Relaxed structures: Fe3InC

The amount of Al in Fe3InC was varied, by putting it in place of one In atom in cells of 40 and 20 atoms. In each cell the atoms and the lattice relaxed.

Al substituting for In in Fe3InC (Pm-3m), 12.5% Al, spin-polarized, relaxed in PBEsol (VASP):
{"group": "Pm-3m", "cell": {"a": 7.603}, "sites": [["Al", "1a", 0, 0, 0], ["C", "8g", 0.2497, 0.2497, 0.2497], ["Fe", "12i", 0, 0.2445, 0.2445], ["Fe", "12j", 0.2497, 0.2497, 0.5], ["In", "1b", 0.5, 0.5, 0.5], ["In", "3c", 0, 0.5, 0.5], ["In", "3d", 0, 0, 0.5]]}

Al substituting for In in Fe3InC (Pm-3m), 25% Al, spin-polarized, relaxed in PBEsol (VASP):
{"group": "Im-3m", "cell": {"a": 7.578}, "sites": [["Al", "2a", 0, 0, 0], ["C", "8c", 0.25, 0.25, 0.25], ["Fe", "24h", 0, 0.2447, 0.2447], ["In", "6b", 0, 0, 0.5]]}
